Relaxed structures: Ru

A uniaxial stress strained pure Ru along [11-20]. Positive strain is tensile. The atoms and the rest of the lattice relaxed, so that the only stress is the imposed one.

Ru (P63/mmc), relaxed in vdW-DF3-opt2 (Quantum ESPRESSO):
{"group": "P6_3/mmc", "cell": {"a": 2.703, "c": 4.276}, "sites": [["Ru", "2c", "1/3", "2/3", 0.25]]}

Ru (P63/mmc), -3% uniaxial strain along [11-20], relaxed in r2SCAN (our DFT code):
{"group": "Cmcm", "cell": {"a": 2.62, "b": 4.714, "c": 4.295}, "sites": [["Ru", "4c", 0, 0.3348, 0.25]]}

Ru (P63/mmc), -3% uniaxial strain along [11-20], relaxed in PBEsol (our DFT code):
{"group": "Cmcm", "cell": {"a": 2.608, "b": 4.693, "c": 4.279}, "sites": [["Ru", "4c", 0, 0.3348, 0.25]]}

Ru (P63/mmc), -3% uniaxial strain along [11-20], relaxed in HSE06 (our DFT code):
{"group": "Cmcm", "cell": {"a": 2.601, "b": 4.677, "c": 4.261}, "sites": [["Ru", "4c", 0, 0.3342, 0.25]]}

Ru (P63/mmc), -1.5% uniaxial strain along [11-20], relaxed in HSE06 (our DFT code):
{"group": "Cmcm", "cell": {"a": 2.642, "b": 4.661, "c": 4.247}, "sites": [["Ru", "4c", 0, 0.3337, 0.25]]}

Ru (P63/mmc), +1.5% uniaxial strain along [11-20], relaxed in HSE06 (our DFT code):
{"group": "Cmcm", "cell": {"a": 2.722, "b": 4.629, "c": 4.223}, "sites": [["Ru", "4c", 0, 0.333, 0.75]]}

Ru (P63/mmc), +3% uniaxial strain along [11-20], relaxed in r2SCAN (our DFT code):
{"group": "Cmcm", "cell": {"a": 2.782, "b": 4.646, "c": 4.24}, "sites": [["Ru", "4c", 0, 0.332, 0.75]]}

Ru (P63/mmc), +3% uniaxial strain along [11-20], relaxed in PBEsol (our DFT code):
{"group": "Cmcm", "cell": {"a": 2.769, "b": 4.624, "c": 4.226}, "sites": [["Ru", "4c", 0, 0.332, 0.75]]}

Ru (P63/mmc), +3% uniaxial strain along [11-20], relaxed in LDA (VASP):
{"group": "Cmcm", "cell": {"a": 2.752, "b": 4.594, "c": 4.197}, "sites": [["Ru", "4c", 0, 0.3319, 0.75]]}

Ru (P63/mmc), +3% uniaxial strain along [11-20], relaxed in vdW-DF3-opt2 (Quantum ESPRESSO):
{"group": "Cmcm", "cell": {"a": 2.785, "b": 4.65, "c": 4.247}, "sites": [["Ru", "4c", 0, 0.332, 0.75]]}

Ru (P63/mmc), +3% uniaxial strain along [11-20], relaxed in HSE06 (our DFT code):
{"group": "Cmcm", "cell": {"a": 2.762, "b": 4.612, "c": 4.211}, "sites": [["Ru", "4c", 0, 0.3325, 0.75]]}

Ru (P63/mmc), +3% uniaxial strain along [11-20], relaxed in rev-vdW-DF2 (CP2K):
{"group": "Cmcm", "cell": {"a": 2.798, "b": 4.671, "c": 4.267}, "sites": [["Ru", "4c", 0, 0.3319, 0.75]]}

Ru (P63/mmc), +3% uniaxial strain along [11-20], other dimensions held, relaxed in r2SCAN (our DFT code):
{"group": "Cmcm", "cell": {"a": 2.782, "b": 4.679, "c": 4.269}, "sites": [["Ru", "4c", 0, 0.3323, 0.75]]}

Ru (P63/mmc), +3% uniaxial strain along [11-20], other dimensions held, relaxed in PBEsol (our DFT code):
{"group": "Cmcm", "cell": {"a": 2.769, "b": 4.657, "c": 4.254}, "sites": [["Ru", "4c", 0, 0.3323, 0.75]]}

Ru (P63/mmc), +3% uniaxial strain along [11-20], other dimensions held, relaxed in HSE06 (our DFT code):
{"group": "Cmcm", "cell": {"a": 2.762, "b": 4.645, "c": 4.235}, "sites": [["Ru", "4c", 0, 0.3328, 0.75]]}
